Cubic TiPd3Si8 from first principles

TiPd3Si8 was modelled from NiSi2 (Fm-3m) by replacing 75% of the Ni by Pd in an ordered pattern, then replacing Ni by Ti.

r2SCAN: meta-GGA DFT (our DFT code), gave the structure
HSE06: hybrid DFT (our DFT code), relaxed for itself
PBEsol: plane-wave DFT (our DFT code), relaxed for itself
SevenNet-0: machine-learned potential, relaxed for itself

Computing times, on virtual CPUs of a shared AMD EPYC server
Method | k-points | One run
r2SCAN (our DFT code) | 6×6×6 | 32 s on 1 CPU
PBEsol (our DFT code) | 6×6×6 | 21 s on 1 CPU
r2SCAN (our DFT code, second run) | 6×6×6 | 58 s on 1 CPU
MS-B86bl (VASP) | 6×6×6 | not given
HSE06 (our DFT code) | 6×6×6 | 43 s on 6 CPUs
SevenNet-0 | n/a | under 1 s on 1 CPU
One run is the wall time to compute the 12-atom cell from scratch, at fixed geometry with those k-points, plus any analysis of its bands, orbitals and charges, which differs between methods.

A machine-learned potential finds that this structure, once disturbed, distorts and gains at least 90 meV per atom. HSE06 tends to make a metal's bands too wide and its moments too large, so a GGA is often nearer to measurement. The density of states is a broadened average over interpolated bands, and can be 20% or more from the value at the Fermi level itself.

Property | r2SCAN | HSE06 | PBEsol | SevenNet-0
Formation energy (eV/atom) | −0.083 | −0.145 | −0.204 | −0.223
Volume per atom (Å³) | 16.45 | 16.33 | 16.24 | 16.76
Bulk modulus (GPa) | n/a | n/a | n/a | 99
Density of states within 0.4 eV of E_F (states/eV per atom) | 0.34 | 0.27 | 0.40 | n/a
Highest phonon at Γ (cm⁻¹) | 376 | 383 | 379 | 246

It has no band gap in r2SCAN, and the states at the Fermi level are mainly Si p and Ti d. It has none in HSE06 either.

At 0 K, r2SCAN finds it unstable, with imaginary vibration at the zone centre (down to 121i cm⁻¹).

Cubic, Pm-3m (No. 221), with a = 5.822 Å
Si 8g (0.246, 0.246, 0.246)
Pd 3d (0, 0, 1/2)
Ti 1b (1/2, 1/2, 1/2)